Computed properties of NaPb2GaO4 (I-42m)

This crystal was modelled from NaCd2GaO4 (I-42m) by replacing Cd by Pb.

Method
Structure relaxed by PBEsol in the program VASP. Relaxed separately: the hybrid HSE06 (VASP), the machine-learned potential MACE-MPA-0 and r2SCAN (VASP).

Computing times, on virtual CPUs of a shared Intel Xeon server
Method | k-points | One run
PBEsol (VASP) | 7×7×7 | 2.5 min on 1 CPU
r2SCAN (VASP) | 7×7×7 | 3.8 min on 2 CPUs
HSE12 (VASP) | 3×3×3 | 4.4 min on 16 CPUs
HSE06 (VASP) | 3×3×3 | 3.8 min on 16 CPUs
MACE-MPA-0 | n/a | under 1 s on 1 CPU
One run is the wall time to compute the 8-atom cell from scratch, at fixed geometry with those k-points, plus any analysis of its bands, orbitals and charges, which differs between methods. Semilocal runs correct the energies, forces and stresses of HSE12 (VASP) and HSE06 (VASP) for a coarse k-mesh, and a single run's time leaves them out.

A machine-learned potential finds that this structure, once disturbed, distorts and gains at least 19 meV per atom. Spin-orbit coupling is left out of the properties listed below, though the crystal holds Pb. The HSE06 k-mesh is coarse, which can put its gap about 0.1 eV off.

Properties
Property | PBEsol | HSE06 | MACE-MPA-0 | r2SCAN
Band gap (eV) | 0.80 | 1.67 | n/a | 1.18
Formation energy (eV/atom) | −1.380 | −1.327 | −1.480 | −1.484
Volume per atom (Å³) | 17.27 | 17.59 | 18.38 | 17.41
Harmonic-mean electron mass (m_e) | 0.568 | 0.544 | n/a | 0.548
Harmonic-mean hole mass (m_e) | 0.99 | 0.91 | n/a | 0.98
Highest TO phonon at Γ (cm⁻¹) | 582 | n/a | 522 | n/a

In PBEsol the gap is indirect; the valence edge is mainly O p and Pb s; the conduction edge is mainly Pb p and O p.

Stability
At 0 K, PBEsol finds it unstable against strain.

Structure
{"space_group": "I-42m (No. 121)", "abc_angstrom": [5.489, 5.489, 9.169], "angles": [90, 90, 90], "sites": [["O", "8i", 0.2906, 0.2906, 0.1021], ["Na", "2a", 0, 0, 0], ["Ga", "2b", 0, 0, 0.5], ["Pb", "4d", 0, 0.5, 0.25]]}

Na has 4 O at 2.44 Å; Ga has 4 O at 1.88 Å; Pb has 4 O at 2.39 Å.